Orthorhombic Sr2PbTiO6 from first principles

Sr2PbTiO6 was derived from Sr2ZrTiO6 (Cm; itself made from BaTiO3 by substitution) by replacing Zr by Hf, then replacing Hf by Pb.

Structure relaxed by PBE in the program GPAW. Also run on that structure: r2SCAN (VASP). Relaxed separately: the machine-learned potential SevenNet-l3i5 and LDA (VASP).

Computing times, on virtual CPUs of a shared server
Method | k-points | One run
PBE (GPAW) | 7×7×4 | 3 min on 6 CPUs
LDA (VASP) | 7×7×4 | not given
r2SCAN (VASP) | 7×7×4 | not given
SevenNet-l3i5 | n/a | under 1 s on 1 CPU
One run is the wall time to compute the 10-atom cell from scratch, at fixed geometry with those k-points, plus any analysis of its bands, orbitals and charges, which differs between methods.

A machine-learned potential finds that this structure, once disturbed, distorts and gains at least 54 meV per atom. Spin-orbit coupling is left out of the properties listed below, though the crystal holds Pb.

The crystal is orthorhombic, Amm2 (No. 38), with a = 8.086 Å, b = 5.896 Å, c = 6.025 Å. Its sites are O 4d (0, 0.272, 0.283), 4c (0.268, 0, 0.533), 4e (1/2, 0.241, 0.269); Ti 2b (1/2, 0, 0.462); Sr 4c (0.265, 0, 0.960); Pb 2a (0, 0, 0.505). Ti has 6 O at 1.84 to 2.40 Å; Pb has 6 O at 2.08 to 2.17 Å.

At 0 K, SevenNet-l3i5 finds it unstable against strain.

Band gap (eV): PBE gives 1.01, r2SCAN gives 1.26, LDA gives 1.18
Formation energy (eV/atom): PBE gives −2.341, SevenNet-l3i5 gives −2.370, LDA gives −2.746
Volume per atom (Å³): PBE gives 14.36, SevenNet-l3i5 gives 14.39, LDA gives 13.58
Harmonic-mean electron mass (m_e): PBE gives 0.731, r2SCAN gives 0.650, LDA gives 0.635

In PBE the gap is indirect; the valence edge is mainly O p; the conduction edge is mainly Pb s and O p. In VASP, PBE gives a band gap of 0.90 eV and a harmonic-mean electron mass of 0.800 m_e.